InGa2Ge (Pmmm)

InGa2Ge was derived from InGa2Al (Pmmm) by replacing Al by Ge.

We optimised the atoms and lattice with plane-wave r2SCAN in our DFT code, keeping the symmetry. For comparison we relaxed it with PBEsol (our DFT code).

Computing times, on virtual CPUs of a shared Intel Xeon server
Method | k-points | One run
r2SCAN (our DFT code) | 13×13×4 | 86 s on 1 CPU
r2SCAN (VASP) | 13×13×4 | not given
PBEsol (our DFT code) | 13×13×4 | 60 s on 1 CPU
r2SCAN+SOC (our DFT code) | 13×13×4 | 2.9 min on 1 CPU
HSE06 (our DFT code) | 11×11×3 | 2.4 min on 2 CPUs
HSE12 (our DFT code) | 11×11×3 | 2.4 min on 2 CPUs
One run is the wall time to compute the 4-atom cell from scratch, at fixed geometry with those k-points, plus any analysis of its bands, orbitals and charges, which differs between methods.

The cell's proportions changed by 41% as it relaxed. The plasma energy is the unscreened one, from the bands' slopes on the Fermi surface, which was sampled on a fine grid of its own, and not on the k-mesh. It is not the plasmon's energy, which is shifted by transitions between bands. Among metals that have been measured, Drude fits to optical data mostly come within 10% of such values for simple and noble metals. They are up to about 40% lower for transition metals and their compounds, and lower still for strongly correlated ones. The mean over directions is a root mean square. The product ρλ of resistivity and mean free path follows from the Fermi surface alone, which was sampled on a fine grid of its own, and not on the k-mesh. It assumes one mean free path λ for all electrons, and gives neither ρ nor λ by itself. The smaller it is, the less resistivity a thin film's or wire's surfaces add. As a guide to real films it is rough: among metals that have been measured, fits to resistivity against thickness match it for some, and are larger for most, at times tenfold. The mean over directions is a harmonic one.

The crystal is orthorhombic (Pmmm). Its primitive cell in POSCAR format:
InGa2Ge
1.0
2.9499 0 0
0 3.5968 0
0 0 7.8259
Ge Ga In
1 2 1
Direct
0.5 0 0.5
0 0.5 0.294
0 0.5 0.706
0 0 0

Property | r2SCAN | PBEsol
Formation energy (eV/atom) | 0.187 | 0.095
Volume per atom (Å³) | 20.76 | 20.34
Drude plasma energy (mean over directions), in eV | 9.09 | 9.14
Resistivity times mean free path, ρλ (mean over directions), in 10⁻¹⁶ Ω m² | 8.04 | 7.68

It has no band gap in r2SCAN. It has none in HSE06 or HSE12 either.

At 0 K, PBEsol finds an imaginary vibration in a supercell of 128 atoms, which may only come from too few k-points. In r2SCAN it is unstable against its elements.